Relaxed structures: HfZrTiN3

One point defect at a time was put into HfZrTiN3: Ti vacancy; Zr vacancy. The perfect cell has 24 atoms. Its lattice was held, and the atoms relaxed.

A neutral Zr vacancy in HfZrTiN3 (P3m1), 24-atom cell, relaxed in PBEsol (VASP):
{"group": "P3m1", "cell": {"a": 6.274, "c": 7.636}, "sites": [["Hf", "1b", "1/3", "2/3", 0.3142], ["Hf", "3d", 0.3281, 0.1641, 0.3335], ["N", "1a", 0, 0, 0.1601], ["N", "1b", "1/3", "2/3", 0.8497], ["N", "1c", "2/3", "1/3", 0.4953], ["N", "3d", 0.1731, 0.3461, 0.4878], ["N", "3d", 0.3393, 0.1696, 0.8497], ["N", "3d", 0.5023, 0.0046, 0.1596], ["Ti", "1c", "2/3", "1/3", 0.0112], ["Ti", "3d", 0.1584, 0.3168, 0.9901], ["Zr", "3d", 0.5004, 0.0009, 0.6773]]}
